Relaxed structures: Cr3Ir

In Cr3Ir, one Cr atom in 24 was replaced by Nb, Ru or Ta. All runs used one cell of 32 atoms, in which the atoms and the lattice relaxed.

Nb substituting for Cr in Cr3Ir (Pm-3n), 1 in 24, relaxed in r2SCAN:
{"group": "I-4m2", "cell": {"a": 9.272, "c": 9.28}, "sites": [["Cr", "2b", 0, 0, 0.5], ["Cr", "2c", 0, 0.5, 0.25], ["Cr", "2d", 0, 0.5, 0.75], ["Cr", "4e", 0, 0, 0.2604], ["Cr", "4f", 0, 0.5, 0.5002], ["Cr", "16j", 0.1258, 0.2499, 0.6241], ["Cr", "16j", 0.1258, 0.2531, 0.1269], ["Ir", "8i", 0, 0.2499, 0.3756], ["Ir", "8i", 0, 0.2544, 0.8709], ["Nb", "2a", 0, 0, 0]]}

Nb substituting for Cr in Cr3Ir (Pm-3n), 1 in 24, relaxed in PBEsol:
{"group": "I-4m2", "cell": {"a": 9.233, "c": 9.238}, "sites": [["Cr", "2b", 0, 0, 0.5], ["Cr", "2c", 0, 0.5, 0.25], ["Cr", "2d", 0, 0.5, 0.75], ["Cr", "4e", 0, 0, 0.2598], ["Cr", "4f", 0, 0.5, 0.5002], ["Cr", "16j", 0.1259, 0.2532, 0.1268], ["Cr", "16j", 0.1259, 0.2496, 0.6243], ["Ir", "8i", 0, 0.2502, 0.3757], ["Ir", "8i", 0, 0.2543, 0.8713], ["Nb", "2a", 0, 0, 0]]}

Nb substituting for Cr in Cr3Ir (Pm-3n), 1 in 24, relaxed in r2SCAN+rVV10:
{"group": "I-4m2", "cell": {"a": 9.249, "c": 9.257}, "sites": [["Cr", "2b", 0, 0, 0.5], ["Cr", "2c", 0, 0.5, 0.25], ["Cr", "2d", 0, 0.5, 0.75], ["Cr", "4e", 0, 0, 0.2603], ["Cr", "4f", 0, 0.5, 0.5002], ["Cr", "16j", 0.1258, 0.2499, 0.6241], ["Cr", "16j", 0.1258, 0.253, 0.1268], ["Ir", "8i", 0, 0.25, 0.3755], ["Ir", "8i", 0, 0.2544, 0.8709], ["Nb", "2a", 0, 0, 0]]}

Nb substituting for Cr in Cr3Ir (Pm-3n), 1 in 24, relaxed in HSE06:
{"group": "I-4m2", "cell": {"a": 9.215, "c": 9.249}, "sites": [["Cr", "2b", 0, 0, 0.5], ["Cr", "2c", 0, 0.5, 0.25], ["Cr", "2d", 0, 0.5, 0.75], ["Cr", "4e", 0, 0, 0.2618], ["Cr", "4f", 0, 0.5, 0.5007], ["Cr", "16j", 0.1252, 0.2543, 0.126], ["Cr", "16j", 0.1263, 0.2536, 0.621], ["Ir", "8i", 0, 0.2466, 0.3719], ["Ir", "8i", 0, 0.2532, 0.8651], ["Nb", "2a", 0, 0, 0]]}

Ru substituting for Cr in Cr3Ir (Pm-3n), 1 in 24, relaxed in r2SCAN:
{"group": "I-4m2", "cell": {"a": 9.247, "c": 9.237}, "sites": [["Cr", "2a", 0, 0, 0], ["Cr", "2b", 0, 0, 0.5], ["Cr", "2c", 0, 0.5, 0.25], ["Cr", "4e", 0, 0, 0.2493], ["Cr", "4f", 0, 0.5, 0.008], ["Cr", "16j", 0.1259, 0.256, 0.1257], ["Cr", "16j", 0.1261, 0.2564, 0.6243], ["Ir", "8i", 0, 0.2415, 0.8767], ["Ir", "8i", 0, 0.2439, 0.3741], ["Ru", "2d", 0, 0.5, 0.75]]}

Ru substituting for Cr in Cr3Ir (Pm-3n), 1 in 24, relaxed in PBEsol:
{"group": "I-4m2", "cell": {"a": 9.202, "c": 9.211}, "sites": [["Cr", "2b", 0, 0, 0.5], ["Cr", "2c", 0, 0.5, 0.25], ["Cr", "2d", 0, 0.5, 0.75], ["Cr", "4e", 0, 0, 0.2581], ["Cr", "4f", 0, 0.5, 0.5008], ["Cr", "16j", 0.1257, 0.2456, 0.6241], ["Cr", "16j", 0.1257, 0.245, 0.1255], ["Ir", "8i", 0, 0.2548, 0.3757], ["Ir", "8i", 0, 0.2566, 0.873], ["Ru", "2a", 0, 0, 0]]}

Ru substituting for Cr in Cr3Ir (Pm-3n), 1 in 24, relaxed in r2SCAN+rVV10:
{"group": "I-4m2", "cell": {"a": 9.222, "c": 9.216}, "sites": [["Cr", "2a", 0, 0, 0], ["Cr", "2b", 0, 0, 0.5], ["Cr", "2c", 0, 0.5, 0.25], ["Cr", "4e", 0, 0, 0.2493], ["Cr", "4f", 0, 0.5, 0.008], ["Cr", "16j", 0.1259, 0.2558, 0.1257], ["Cr", "16j", 0.126, 0.2561, 0.6244], ["Ir", "8i", 0, 0.2418, 0.8767], ["Ir", "8i", 0, 0.244, 0.3741], ["Ru", "2d", 0, 0.5, 0.75]]}

Ru substituting for Cr in Cr3Ir (Pm-3n), 1 in 24, relaxed in HSE06:
{"group": "I-4m2", "cell": {"a": 9.219, "c": 9.136}, "sites": [["Cr", "2a", 0, 0, 0], ["Cr", "2b", 0, 0, 0.5], ["Cr", "2c", 0, 0.5, 0.25], ["Cr", "4e", 0, 0, 0.2486], ["Cr", "4f", 0, 0.5, 0.0097], ["Cr", "16j", 0.1278, 0.26, 0.6242], ["Cr", "16j", 0.1285, 0.2609, 0.1249], ["Ir", "8i", 0, 0.2383, 0.876], ["Ir", "8i", 0, 0.2408, 0.3725], ["Ru", "2d", 0, 0.5, 0.75]]}

Ta substituting for Cr in Cr3Ir (Pm-3n), 1 in 24, relaxed in r2SCAN:
{"group": "I-4m2", "cell": {"a": 9.266, "c": 9.294}, "sites": [["Cr", "2b", 0, 0, 0.5], ["Cr", "2c", 0, 0.5, 0.25], ["Cr", "2d", 0, 0.5, 0.75], ["Cr", "4e", 0, 0, 0.2622], ["Cr", "4f", 0, 0.5, 0.5007], ["Cr", "16j", 0.1253, 0.2523, 0.1272], ["Cr", "16j", 0.1257, 0.2495, 0.6242], ["Ir", "8i", 0, 0.2507, 0.376], ["Ir", "8i", 0, 0.2543, 0.8711], ["Ta", "2a", 0, 0, 0]]}

Ta substituting for Cr in Cr3Ir (Pm-3n), 1 in 24, relaxed in PBEsol:
{"group": "I-4m2", "cell": {"a": 9.228, "c": 9.252}, "sites": [["Cr", "2b", 0, 0, 0.5], ["Cr", "2c", 0, 0.5, 0.25], ["Cr", "2d", 0, 0.5, 0.75], ["Cr", "4e", 0, 0, 0.2617], ["Cr", "4f", 0, 0.5, 0.5007], ["Cr", "16j", 0.1254, 0.2527, 0.127], ["Cr", "16j", 0.1258, 0.2494, 0.6243], ["Ir", "8i", 0, 0.2507, 0.376], ["Ir", "8i", 0, 0.2542, 0.8712], ["Ta", "2a", 0, 0, 0]]}

Ta substituting for Cr in Cr3Ir (Pm-3n), 1 in 24, relaxed in r2SCAN+rVV10:
{"group": "I-4m2", "cell": {"a": 9.243, "c": 9.27}, "sites": [["Cr", "2b", 0, 0, 0.5], ["Cr", "2c", 0, 0.5, 0.25], ["Cr", "2d", 0, 0.5, 0.75], ["Cr", "4e", 0, 0, 0.2621], ["Cr", "4f", 0, 0.5, 0.5006], ["Cr", "16j", 0.1253, 0.2523, 0.127], ["Cr", "16j", 0.1257, 0.2496, 0.6241], ["Ir", "8i", 0, 0.2507, 0.3758], ["Ir", "8i", 0, 0.2543, 0.871], ["Ta", "2a", 0, 0, 0]]}

Ta substituting for Cr in Cr3Ir (Pm-3n), 1 in 24, relaxed in HSE06:
{"group": "I-4m2", "cell": {"a": 9.212, "c": 9.257}, "sites": [["Cr", "2b", 0, 0, 0.5], ["Cr", "2c", 0, 0.5, 0.25], ["Cr", "2d", 0, 0.5, 0.75], ["Cr", "4e", 0, 0, 0.2635], ["Cr", "4f", 0, 0.5, 0.5011], ["Cr", "16j", 0.1248, 0.2537, 0.1264], ["Cr", "16j", 0.1262, 0.2534, 0.6209], ["Ir", "8i", 0, 0.247, 0.3726], ["Ir", "8i", 0, 0.2533, 0.8652], ["Ta", "2a", 0, 0, 0]]}
